Relaxed structures: Re3MoO12

One point defect at a time was put into Re3MoO12: O vacancy (site 1 of 4); O vacancy (site 4 of 4); Re interstitial. The perfect cell has 32 atoms. Its lattice was held, and the atoms relaxed.

A neutral O vacancy (site 1 of 4) in Re3MoO12 (P4/mmm), 32-atom cell, relaxed in r2SCAN:
{"group": "I4mm", "cell": {"a": 7.513, "c": 15.023}, "sites": [["Mo", "4b", 0, 0.5, 0.2487], ["O", "2a", 0, 0, 0.3789], ["O", "2a", 0, 0, 0.6259], ["O", "2a", 0, 0, 0.8723], ["O", "4b", 0, 0.5, 0.1242], ["O", "4b", 0, 0.5, 0.3753], ["O", "8d", 0, 0.242, 0.2471], ["O", "8d", 0, 0.2456, 0.0014], ["O", "8d", 0, 0.2479, 0.749], ["O", "8d", 0, 0.2507, 0.5017], ["Re", "2a", 0, 0, 0.2636], ["Re", "2a", 0, 0, 0.505], ["Re", "2a", 0, 0, 0.7469], ["Re", "2a", 0, 0, 0.9888], ["Re", "4b", 0, 0.5, 0.0004]]}

A neutral O vacancy (site 1 of 4) in Re3MoO12 (P4/mmm), 32-atom cell, relaxed in PBEsol:
{"group": "I4mm", "cell": {"a": 7.512, "c": 15.021}, "sites": [["Mo", "4b", 0, 0.5, 0.2489], ["O", "2a", 0, 0, 0.379], ["O", "2a", 0, 0, 0.6256], ["O", "2a", 0, 0, 0.8722], ["O", "4b", 0, 0.5, 0.1242], ["O", "4b", 0, 0.5, 0.3754], ["O", "8d", 0, 0.2427, 0.2475], ["O", "8d", 0, 0.2457, 0.0014], ["O", "8d", 0, 0.2481, 0.749], ["O", "8d", 0, 0.2505, 0.5015], ["Re", "2a", 0, 0, 0.2631], ["Re", "2a", 0, 0, 0.5046], ["Re", "2a", 0, 0, 0.7469], ["Re", "2a", 0, 0, 0.9889], ["Re", "4b", 0, 0.5, 0.0004]]}

A neutral O vacancy (site 4 of 4) in Re3MoO12 (P4/mmm), 32-atom cell, relaxed in r2SCAN:
31
Lattice="-5.3122 5.3122 0 -5.3122 -5.3122 0 5.3122 0 7.5115" pbc="T T T"
O -6.623 -1.349 0.002
O -3.963 1.311 0.002
Re -2.641 2.641 0.004
Re -5.289 5.289 0.009
O -6.617 1.305 0.089
O -3.971 3.971 0.068
O -2.701 -2.611 1.893
O -5.203 -0.11 1.905
O -0.034 0.034 1.86
O -2.634 2.634 1.882
O -1.345 -3.967 3.756
O -4.028 -3.858 3.756
Re -2.6 -2.712 3.756
O -6.64 -1.326 3.756
O -1.454 -1.284 3.756
O 1.31 -1.31 3.756
Mo -5.39 0.078 3.756
Mo -0.054 0.054 3.756
O -3.987 1.328 3.756
O -1.361 1.361 3.756
Re -2.682 2.682 3.756
O -2.701 -2.611 5.619
O -5.203 -0.11 5.607
O -2.634 2.634 5.629
O -0.034 0.034 5.651
O -1.305 -4.008 7.422
O 1.341 -1.341 7.444
Re 0.023 -0.023 7.502
O -3.963 1.311 7.51
Re -2.641 2.641 7.508
O -1.311 3.963 7.51

A neutral O vacancy (site 4 of 4) in Re3MoO12 (P4/mmm), 32-atom cell, relaxed in PBEsol:
31
Lattice="-5.3117 5.3117 0 -5.3117 -5.3117 0 5.3117 0 7.5107" pbc="T T T"
O -6.631 -1.34 0.001
O -3.972 1.319 0.001
Re -2.649 2.649 0.005
Re -5.298 5.298 0.007
O -6.626 1.314 0.081
O -3.976 3.976 0.058
O -2.704 -2.607 1.897
O -5.221 -0.091 1.897
O -0.03 0.03 1.862
O -2.636 2.636 1.88
O -1.337 -3.975 3.755
O -4.013 -3.882 3.755
Re -2.59 -2.721 3.755
O -6.623 -1.337 3.755
O -1.43 -1.298 3.755
O 1.32 -1.32 3.755
Mo -0.037 0.037 3.755
Mo -5.383 0.071 3.755
O -3.975 1.311 3.755
O -1.352 1.352 3.755
Re -2.669 2.669 3.755
O -2.704 -2.607 5.614
O -5.221 -0.091 5.613
O -0.03 0.03 5.649
O -2.636 2.636 5.631
O -1.314 -3.997 7.429
O 1.335 -1.335 7.453
Re 0.014 -0.014 7.504
O -3.972 1.319 7.51
Re -2.649 2.649 7.506
O -1.319 3.972 7.51

A neutral Re interstitial in Re3MoO12 (P4/mmm), 32-atom cell, relaxed in r2SCAN:
{"group": "Fmm2", "cell": {"a": 10.624, "b": 10.624, "c": 15.023}, "sites": [["Mo", "8c", 0, 0.2411, 0.0016], ["O", "8c", 0, 0.1851, 0.3741], ["O", "8c", 0, 0.2475, 0.6234], ["O", "8d", 0.1894, 0, 0.3748], ["O", "8d", 0.247, 0, 0.6232], ["O", "16e", 0.1134, 0.1128, 0.502], ["O", "16e", 0.125, 0.1263, 0.7618], ["O", "16e", 0.1258, 0.1235, 0.9909], ["O", "16e", 0.1263, 0.1261, 0.2366], ["Re", "4a", 0, 0, 0.4228], ["Re", "8c", 0, 0.2465, 0.2476], ["Re", "8d", 0.2459, 0, 0.002], ["Re", "8d", 0.2479, 0, 0.2467]]}
